Relaxed structures: Zr3RuRh2

In Zr3RuRh2, one Zr atom in 18 (next to 5 Rh and 3 Ru) was replaced by Sc, Ti or Hf. All runs used one cell of 36 atoms, in which the atoms and the lattice relaxed.

Zr3RuRh2 (P-3m1), relaxed in HSE06:
{"group": "P-3m1", "cell": {"a": 4.62, "c": 5.636}, "sites": [["Rh", "2d", "1/3", "2/3", 0.8384], ["Ru", "1b", 0, 0, 0.5], ["Zr", "1a", 0, 0, 0], ["Zr", "2d", "1/3", "2/3", 0.3372]]}

Sc substituting for Zr (next to 5 Rh and 3 Ru) in Zr3RuRh2 (P-3m1), 1 in 18, relaxed in r2SCAN:
{"group": "P31m", "cell": {"a": 8.017, "c": 11.31}, "sites": [["Rh", "1a", 0, 0, 0.417], ["Rh", "1a", 0, 0, 0.918], ["Rh", "2b", "1/3", "2/3", 0.4185], ["Rh", "2b", "1/3", "2/3", 0.9202], ["Rh", "3c", 0, 0.3323, 0.0816], ["Rh", "3c", 0, 0.3338, 0.5802], ["Ru", "3c", 0, 0.6636, 0.2505], ["Ru", "3c", 0, 0.6669, 0.7503], ["Sc", "1a", 0, 0, 0.1673], ["Zr", "1a", 0, 0, 0.6683], ["Zr", "2b", "1/3", "2/3", 0.1688], ["Zr", "2b", "1/3", "2/3", 0.6687], ["Zr", "3c", 0, 0.331, 0.3306], ["Zr", "3c", 0, 0.3334, 0.8316], ["Zr", "3c", 0, 0.6665, 0.5], ["Zr", "3c", 0, 0.6681, 0.0007]]}

Sc substituting for Zr (next to 5 Rh and 3 Ru) in Zr3RuRh2 (P-3m1), 1 in 18, relaxed in PBEsol:
{"group": "P31m", "cell": {"a": 7.949, "c": 11.228}, "sites": [["Rh", "1a", 0, 0, 0.0812], ["Rh", "1a", 0, 0, 0.583], ["Rh", "2b", "1/3", "2/3", 0.0796], ["Rh", "2b", "1/3", "2/3", 0.5809], ["Rh", "3c", 0, 0.6659, 0.4202], ["Rh", "3c", 0, 0.6679, 0.9187], ["Ru", "3c", 0, 0.3331, 0.2498], ["Ru", "3c", 0, 0.3361, 0.7495], ["Sc", "1a", 0, 0, 0.8325], ["Zr", "1a", 0, 0, 0.3315], ["Zr", "2b", "1/3", "2/3", 0.331], ["Zr", "2b", "1/3", "2/3", 0.831], ["Zr", "3c", 0, 0.3322, 0.9993], ["Zr", "3c", 0, 0.3332, 0.5], ["Zr", "3c", 0, 0.6668, 0.1686], ["Zr", "3c", 0, 0.6688, 0.6696]]}

Sc substituting for Zr (next to 5 Rh and 3 Ru) in Zr3RuRh2 (P-3m1), 1 in 18, relaxed in HSE06:
{"group": "P31m", "cell": {"a": 7.994, "c": 11.262}, "sites": [["Rh", "1a", 0, 0, 0.4169], ["Rh", "1a", 0, 0, 0.917], ["Rh", "2b", "1/3", "2/3", 0.4173], ["Rh", "2b", "1/3", "2/3", 0.9218], ["Rh", "3c", 0, 0.3328, 0.0822], ["Rh", "3c", 0, 0.3333, 0.5796], ["Ru", "3c", 0, 0.6635, 0.2506], ["Ru", "3c", 0, 0.6667, 0.7503], ["Sc", "1a", 0, 0, 0.1671], ["Zr", "1a", 0, 0, 0.6683], ["Zr", "2b", "1/3", "2/3", 0.169], ["Zr", "2b", "1/3", "2/3", 0.669], ["Zr", "3c", 0, 0.3306, 0.3308], ["Zr", "3c", 0, 0.3337, 0.8312], ["Zr", "3c", 0, 0.666, 0.5006], ["Zr", "3c", 0, 0.6685, 0.0002]]}

Ti substituting for Zr (next to 5 Rh and 3 Ru) in Zr3RuRh2 (P-3m1), 1 in 18, relaxed in r2SCAN:
{"group": "P31m", "cell": {"a": 7.999, "c": 11.295}, "sites": [["Rh", "1a", 0, 0, 0.0734], ["Rh", "1a", 0, 0, 0.587], ["Rh", "2b", "1/3", "2/3", 0.0804], ["Rh", "2b", "1/3", "2/3", 0.5831], ["Rh", "3c", 0, 0.6674, 0.4198], ["Rh", "3c", 0, 0.6759, 0.9164], ["Ru", "3c", 0, 0.3284, 0.7517], ["Ru", "3c", 0, 0.3323, 0.2498], ["Ti", "1a", 0, 0, 0.8303], ["Zr", "1a", 0, 0, 0.3311], ["Zr", "2b", "1/3", "2/3", 0.3315], ["Zr", "2b", "1/3", "2/3", 0.832], ["Zr", "3c", 0, 0.3318, 0.9984], ["Zr", "3c", 0, 0.3334, 0.5005], ["Zr", "3c", 0, 0.6671, 0.1676], ["Zr", "3c", 0, 0.6697, 0.6705]]}

Ti substituting for Zr (next to 5 Rh and 3 Ru) in Zr3RuRh2 (P-3m1), 1 in 18, relaxed in PBEsol:
{"group": "P31m", "cell": {"a": 7.932, "c": 11.213}, "sites": [["Rh", "1a", 0, 0, 0.4131], ["Rh", "1a", 0, 0, 0.9274], ["Rh", "2b", "1/3", "2/3", 0.4173], ["Rh", "2b", "1/3", "2/3", 0.9199], ["Rh", "3c", 0, 0.324, 0.0832], ["Rh", "3c", 0, 0.3328, 0.5798], ["Ru", "3c", 0, 0.6676, 0.7502], ["Ru", "3c", 0, 0.672, 0.2483], ["Ti", "1a", 0, 0, 0.17], ["Zr", "1a", 0, 0, 0.6691], ["Zr", "2b", "1/3", "2/3", 0.1681], ["Zr", "2b", "1/3", "2/3", 0.6686], ["Zr", "3c", 0, 0.331, 0.3295], ["Zr", "3c", 0, 0.3324, 0.8321], ["Zr", "3c", 0, 0.6669, 0.4996], ["Zr", "3c", 0, 0.6674, 0.0015]]}

Ti substituting for Zr (next to 5 Rh and 3 Ru) in Zr3RuRh2 (P-3m1), 1 in 18, relaxed in HSE06 (doubtful: this method may have relaxed the cell to another structure than the given one):
{"group": "P31m", "cell": {"a": 7.982, "c": 11.236}, "sites": [["Rh", "1a", 0, 0, 0.0808], ["Rh", "1a", 0, 0, 0.5891], ["Rh", "2b", "1/3", "2/3", 0.0804], ["Rh", "2b", "1/3", "2/3", 0.584], ["Rh", "3c", 0, 0.6646, 0.4192], ["Rh", "3c", 0, 0.6974, 0.9142], ["Ru", "3c", 0, 0.3296, 0.2502], ["Ru", "3c", 0, 0.3319, 0.7503], ["Ti", "1a", 0, 0, 0.831], ["Zr", "1a", 0, 0, 0.3317], ["Zr", "2b", "1/3", "2/3", 0.3308], ["Zr", "2b", "1/3", "2/3", 0.8328], ["Zr", "3c", 0, 0.3334, 0.5002], ["Zr", "3c", 0, 0.3344, 0.9989], ["Zr", "3c", 0, 0.6666, 0.1667], ["Zr", "3c", 0, 0.6687, 0.6709]]}

Hf substituting for Zr (next to 5 Rh and 3 Ru) in Zr3RuRh2 (P-3m1), 1 in 18, relaxed in r2SCAN:
{"group": "P31m", "cell": {"a": 8.021, "c": 11.318}, "sites": [["Hf", "1a", 0, 0, 0.8319], ["Rh", "1a", 0, 0, 0.0787], ["Rh", "1a", 0, 0, 0.5846], ["Rh", "2b", "1/3", "2/3", 0.0802], ["Rh", "2b", "1/3", "2/3", 0.5819], ["Rh", "3c", 0, 0.6668, 0.4194], ["Rh", "3c", 0, 0.6715, 0.9175], ["Ru", "3c", 0, 0.3327, 0.7505], ["Ru", "3c", 0, 0.3327, 0.25], ["Zr", "1a", 0, 0, 0.3315], ["Zr", "2b", "1/3", "2/3", 0.3313], ["Zr", "2b", "1/3", "2/3", 0.8316], ["Zr", "3c", 0, 0.3333, 0.4996], ["Zr", "3c", 0, 0.3338, 0.0001], ["Zr", "3c", 0, 0.6668, 0.1687], ["Zr", "3c", 0, 0.667, 0.6686]]}

Hf substituting for Zr (next to 5 Rh and 3 Ru) in Zr3RuRh2 (P-3m1), 1 in 18, relaxed in PBEsol:
{"group": "P31m", "cell": {"a": 7.953, "c": 11.237}, "sites": [["Hf", "1a", 0, 0, 0.8316], ["Rh", "1a", 0, 0, 0.0785], ["Rh", "1a", 0, 0, 0.5836], ["Rh", "2b", "1/3", "2/3", 0.0799], ["Rh", "2b", "1/3", "2/3", 0.5811], ["Rh", "3c", 0, 0.6667, 0.4199], ["Rh", "3c", 0, 0.6707, 0.9182], ["Ru", "3c", 0, 0.3325, 0.7504], ["Ru", "3c", 0, 0.3329, 0.25], ["Zr", "1a", 0, 0, 0.3313], ["Zr", "2b", "1/3", "2/3", 0.3311], ["Zr", "2b", "1/3", "2/3", 0.8314], ["Zr", "3c", 0, 0.3332, 0.4997], ["Zr", "3c", 0, 0.334, 0.0001], ["Zr", "3c", 0, 0.6667, 0.6688], ["Zr", "3c", 0, 0.6669, 0.1689]]}

Hf substituting for Zr (next to 5 Rh and 3 Ru) in Zr3RuRh2 (P-3m1), 1 in 18, relaxed in HSE06:
{"group": "P31m", "cell": {"a": 8.0, "c": 11.267}, "sites": [["Hf", "1a", 0, 0, 0.8319], ["Rh", "1a", 0, 0, 0.0792], ["Rh", "1a", 0, 0, 0.5843], ["Rh", "2b", "1/3", "2/3", 0.0788], ["Rh", "2b", "1/3", "2/3", 0.5823], ["Rh", "3c", 0, 0.667, 0.4204], ["Rh", "3c", 0, 0.6718, 0.9174], ["Ru", "3c", 0, 0.3327, 0.25], ["Ru", "3c", 0, 0.3334, 0.7503], ["Zr", "1a", 0, 0, 0.3314], ["Zr", "2b", "1/3", "2/3", 0.331], ["Zr", "2b", "1/3", "2/3", 0.8315], ["Zr", "3c", 0, 0.3336, 0.4992], ["Zr", "3c", 0, 0.3337, 0.0006], ["Zr", "3c", 0, 0.6665, 0.169], ["Zr", "3c", 0, 0.667, 0.6685]]}
